Relaxed structures: Hg2SSe

In Hg2SSe, every Hg atom was replaced by Mg, Zn or Cd. Each began in the structure of Hg2SSe, and the atoms and the lattice relaxed within its symmetry.

Hg2SSe (P-4m2), relaxed in revPBE (SIESTA):
{"group": "P-4m2", "cell": {"a": 4.404, "c": 6.254}, "sites": [["Hg", "2g", 0, 0.5, 0.2366], ["S", "1b", 0.5, 0.5, 0], ["Se", "1d", 0, 0, 0.5]]}

Mg2SSe (P-4m2), relaxed in revPBE (SIESTA):
{"group": "P-4m2", "cell": {"a": 4.204, "c": 5.93}, "sites": [["Mg", "2g", 0, 0.5, 0.237], ["S", "1b", 0.5, 0.5, 0], ["Se", "1d", 0, 0, 0.5]]}

Zn2SSe (P-4m2), relaxed in revPBE (SIESTA):
{"group": "P-4m2", "cell": {"a": 4.032, "c": 5.696}, "sites": [["S", "1b", 0.5, 0.5, 0], ["Se", "1d", 0, 0, 0.5], ["Zn", "2g", 0, 0.5, 0.2361]]}

Cd2SSe (P-4m2), relaxed in revPBE (SIESTA):
{"group": "P-4m2", "cell": {"a": 4.352, "c": 6.151}, "sites": [["Cd", "2g", 0, 0.5, 0.2375], ["S", "1b", 0.5, 0.5, 0], ["Se", "1d", 0, 0, 0.5]]}

Cd2SSe (P-4m2), held on the lattice of Hg2SSe, relaxed in PBEsol (VASP):
{"group": "P-4m2", "cell": {"a": 4.253, "c": 6.021}, "sites": [["Cd", "2g", 0, 0.5, 0.238], ["S", "1b", 0.5, 0.5, 0], ["Se", "1d", 0, 0, 0.5]]}

Cd2SSe (P-4m2), held on the lattice of Hg2SSe, relaxed in revPBE (SIESTA):
{"group": "P-4m2", "cell": {"a": 4.404, "c": 6.254}, "sites": [["Cd", "2g", 0, 0.5, 0.2379], ["S", "1b", 0.5, 0.5, 0], ["Se", "1d", 0, 0, 0.5]]}
